Ba2SrCa (Cmmm)

The starting structure is a calculated one from the Alexandria database (agm003191478).

How was it computed?
We optimised the atoms and lattice with plane-wave r2SCAN in our DFT code, keeping the symmetry. For comparison we relaxed it with PBEsol (our DFT code).

Computing times, on virtual CPUs of a shared AMD EPYC server
Method | k-points | One run
r2SCAN (our DFT code) | 10×10×3 | 53 s on 1 CPU
PBEsol (our DFT code) | 10×10×3 | 33 s on 1 CPU
OFR2 (VASP) | 10×10×3 | not given
rSCAN (GPAW) | 10×10×3 | not given
HSE06 (our DFT code) | 8×8×3 | 45 s on 4 CPUs
One run is the wall time to compute the 4-atom cell from scratch, at fixed geometry with those k-points, plus any analysis of its bands, orbitals and charges, which differs between methods.

The plasma energy is the unscreened one, from the bands' slopes on the Fermi surface, which was sampled on a fine grid of its own, and not on the k-mesh. It is not the plasmon's energy, which is shifted by transitions between bands. Among metals that have been measured, Drude fits to optical data mostly come within 10% of such values for simple and noble metals. They are up to about 40% lower for transition metals and their compounds, and lower still for strongly correlated ones. The mean over directions is a root mean square. The resistivity is only the part that phonons cause in a perfect, ordered crystal, by the Boltzmann equation with harmonic phonons and no thermal expansion. In tests, half of 74 compounds measured 1.1 to 2 times r2SCAN's value, or 1.2 to 2.1 times PBEsol's, in part from their defects. A quarter measured more, carbides often several times as much, and a few about a third less than was computed. The mean over directions is the inverse of the mean conductivity, and is near a polycrystal's value.

Where are the atoms?
Orthorhombic, Cmmm (No. 65), with a = 5.039 Å, b = 6.693 Å, c = 13.385 Å
Ca 2c (0, 1/2, 1/2)
Sr 2b (0, 1/2, 0)
Ba 4k (0, 0, 0.2591)

What is known of its stability?
At 0 K, r2SCAN finds no imaginary vibration in a supercell of 72 atoms. In r2SCAN it is unstable against its elements.

What does the calculation predict?
Method | Formation energy (eV/atom) | Volume per atom (Å³) | Resistivity from phonons at 300 K (mean over directions), in μΩ cm | Drude plasma energy (mean over directions), in eV
r2SCAN | 0.025 | 56.43 | 49.1 | 2.29
PBEsol | 0.016 | 51.36 | 43.9 | 2.54

It has no band gap in r2SCAN. It has none in HSE06 either. Local-orbital optB88-vdW in the program CP2K has no result, as it relaxes the parent to another structure. The machine-learned potential MACE-MPA-0 has no result, as it relaxes the parent to another structure.